Relaxed structures: CdPb4S5

A uniaxial stress strained CdPb4S5 along [100]. Positive strain is tensile. Indices refer to the conventional cell of the ordered crystal (I4/mmm). The atoms and the rest of the lattice relaxed, so that the only stress is the imposed one.

CdPb4S5 (I4/mmm), relaxed in HSE06 (VASP):
{"group": "I4/mmm", "cell": {"a": 4.186, "c": 29.351}, "sites": [["Cd", "2a", 0, 0, 0], ["Pb", "4e", 0, 0, 0.2008], ["Pb", "4e", 0, 0, 0.4064], ["S", "2b", 0, 0, 0.5], ["S", "4e", 0, 0, 0.0885], ["S", "4e", 0, 0, 0.2963]]}

CdPb4S5 (I4/mmm), relaxed in PBEsol (VASP):
{"group": "I4/mmm", "cell": {"a": 4.138, "c": 28.872}, "sites": [["Cd", "2a", 0, 0, 0], ["Pb", "4e", 0, 0, 0.1993], ["Pb", "4e", 0, 0, 0.4045], ["S", "2b", 0, 0, 0.5], ["S", "4e", 0, 0, 0.0903], ["S", "4e", 0, 0, 0.2978]]}

CdPb4S5 (I4/mmm), -2% uniaxial strain along [100], relaxed in HSE06 (VASP):
{"group": "Immm", "cell": {"a": 4.102, "b": 4.23, "c": 29.388}, "sites": [["Cd", "2a", 0, 0, 0], ["Pb", "4i", 0, 0, 0.2007], ["Pb", "4i", 0, 0, 0.4063], ["S", "2c", 0, 0, 0.5], ["S", "4i", 0, 0, 0.0886], ["S", "4i", 0, 0, 0.2963]]}

CdPb4S5 (I4/mmm), -2% uniaxial strain along [100], relaxed in PBEsol (VASP):
{"group": "Immm", "cell": {"a": 4.055, "b": 4.186, "c": 28.904}, "sites": [["Cd", "2a", 0, 0, 0], ["Pb", "4i", 0, 0, 0.1993], ["Pb", "4i", 0, 0, 0.4044], ["S", "2c", 0, 0, 0.5], ["S", "4i", 0, 0, 0.0904], ["S", "4i", 0, 0, 0.2978]]}

CdPb4S5 (I4/mmm), -2% uniaxial strain along [100], relaxed in r2SCAN (VASP):
{"group": "Immm", "cell": {"a": 4.107, "b": 4.237, "c": 29.341}, "sites": [["Cd", "2a", 0, 0, 0], ["Pb", "4i", 0, 0, 0.2], ["Pb", "4i", 0, 0, 0.4056], ["S", "2c", 0, 0, 0.5], ["S", "4i", 0, 0, 0.0891], ["S", "4i", 0, 0, 0.2967]]}

CdPb4S5 (I4/mmm), -1% uniaxial strain along [100], relaxed in HSE06 (VASP):
{"group": "Immm", "cell": {"a": 4.144, "b": 4.208, "c": 29.371}, "sites": [["Cd", "2a", 0, 0, 0], ["Pb", "4i", 0, 0, 0.2007], ["Pb", "4i", 0, 0, 0.4063], ["S", "2c", 0, 0, 0.5], ["S", "4i", 0, 0, 0.0885], ["S", "4i", 0, 0, 0.2963]]}

CdPb4S5 (I4/mmm), -1% uniaxial strain along [100], relaxed in PBEsol (VASP):
{"group": "Immm", "cell": {"a": 4.096, "b": 4.161, "c": 28.889}, "sites": [["Cd", "2a", 0, 0, 0], ["Pb", "4i", 0, 0, 0.1993], ["Pb", "4i", 0, 0, 0.4044], ["S", "2c", 0, 0, 0.5], ["S", "4i", 0, 0, 0.0904], ["S", "4i", 0, 0, 0.2978]]}

CdPb4S5 (I4/mmm), -1% uniaxial strain along [100], relaxed in r2SCAN (VASP):
{"group": "Immm", "cell": {"a": 4.149, "b": 4.214, "c": 29.324}, "sites": [["Cd", "2a", 0, 0, 0], ["Pb", "4i", 0, 0, 0.2], ["Pb", "4i", 0, 0, 0.4056], ["S", "2c", 0, 0, 0.5], ["S", "4i", 0, 0, 0.0891], ["S", "4i", 0, 0, 0.2967]]}

CdPb4S5 (I4/mmm), +1% uniaxial strain along [100], relaxed in HSE06 (VASP):
{"group": "Immm", "cell": {"a": 4.166, "b": 4.228, "c": 29.33}, "sites": [["Cd", "2a", 0, 0, 0], ["Pb", "4i", 0, 0, 0.2008], ["Pb", "4i", 0, 0, 0.4065], ["S", "2c", 0, 0, 0.5], ["S", "4i", 0, 0, 0.0884], ["S", "4i", 0, 0, 0.2963]]}

CdPb4S5 (I4/mmm), +1% uniaxial strain along [100], relaxed in PBEsol (VASP):
{"group": "Immm", "cell": {"a": 4.114, "b": 4.179, "c": 28.853}, "sites": [["Cd", "2a", 0, 0, 0], ["Pb", "4i", 0, 0, 0.1994], ["Pb", "4i", 0, 0, 0.4045], ["S", "2c", 0, 0, 0.5], ["S", "4i", 0, 0, 0.0903], ["S", "4i", 0, 0, 0.2978]]}

CdPb4S5 (I4/mmm), +1% uniaxial strain along [100], relaxed in r2SCAN (VASP):
{"group": "Immm", "cell": {"a": 4.169, "b": 4.233, "c": 29.283}, "sites": [["Cd", "2a", 0, 0, 0], ["Pb", "4i", 0, 0, 0.2001], ["Pb", "4i", 0, 0, 0.4058], ["S", "2c", 0, 0, 0.5], ["S", "4i", 0, 0, 0.089], ["S", "4i", 0, 0, 0.2967]]}

CdPb4S5 (I4/mmm), +2% uniaxial strain along [100], relaxed in HSE06 (VASP):
{"group": "Immm", "cell": {"a": 4.146, "b": 4.27, "c": 29.306}, "sites": [["Cd", "2a", 0, 0, 0], ["Pb", "4i", 0, 0, 0.2009], ["Pb", "4i", 0, 0, 0.4066], ["S", "2c", 0, 0, 0.5], ["S", "4i", 0, 0, 0.0884], ["S", "4i", 0, 0, 0.2963]]}

CdPb4S5 (I4/mmm), +2% uniaxial strain along [100], relaxed in PBEsol (VASP):
{"group": "Immm", "cell": {"a": 4.092, "b": 4.221, "c": 28.832}, "sites": [["Cd", "2a", 0, 0, 0], ["Pb", "4i", 0, 0, 0.1994], ["Pb", "4i", 0, 0, 0.4046], ["S", "2c", 0, 0, 0.5], ["S", "4i", 0, 0, 0.0903], ["S", "4i", 0, 0, 0.2978]]}

CdPb4S5 (I4/mmm), +2% uniaxial strain along [100], relaxed in r2SCAN (VASP):
{"group": "Immm", "cell": {"a": 4.148, "b": 4.275, "c": 29.259}, "sites": [["Cd", "2a", 0, 0, 0], ["Pb", "4i", 0, 0, 0.2002], ["Pb", "4i", 0, 0, 0.4059], ["S", "2c", 0, 0, 0.5], ["S", "4i", 0, 0, 0.0889], ["S", "4i", 0, 0, 0.2967]]}

CdPb4S5 (I4/mmm), +2% uniaxial strain along [100], other dimensions held, relaxed in HSE06 (VASP):
{"group": "Immm", "cell": {"a": 4.186, "b": 4.27, "c": 29.339}, "sites": [["Cd", "2a", 0, 0, 0], ["Pb", "4i", 0, 0, 0.2011], ["Pb", "4i", 0, 0, 0.4069], ["S", "2c", 0, 0, 0.5], ["S", "4i", 0, 0, 0.0881], ["S", "4i", 0, 0, 0.2962]]}

CdPb4S5 (I4/mmm), +2% uniaxial strain along [100], other dimensions held, relaxed in PBEsol (VASP):
{"group": "Immm", "cell": {"a": 4.138, "b": 4.221, "c": 28.872}, "sites": [["Cd", "2a", 0, 0, 0], ["Pb", "4i", 0, 0, 0.1996], ["Pb", "4i", 0, 0, 0.4049], ["S", "2c", 0, 0, 0.5], ["S", "4i", 0, 0, 0.0901], ["S", "4i", 0, 0, 0.2978]]}

CdPb4S5 (I4/mmm), +2% uniaxial strain along [100], other dimensions held, relaxed in r2SCAN (VASP):
{"group": "Immm", "cell": {"a": 4.191, "b": 4.275, "c": 29.309}, "sites": [["Cd", "2a", 0, 0, 0], ["Pb", "4i", 0, 0, 0.2004], ["Pb", "4i", 0, 0, 0.4062], ["S", "2c", 0, 0, 0.5], ["S", "4i", 0, 0, 0.0886], ["S", "4i", 0, 0, 0.2966]]}
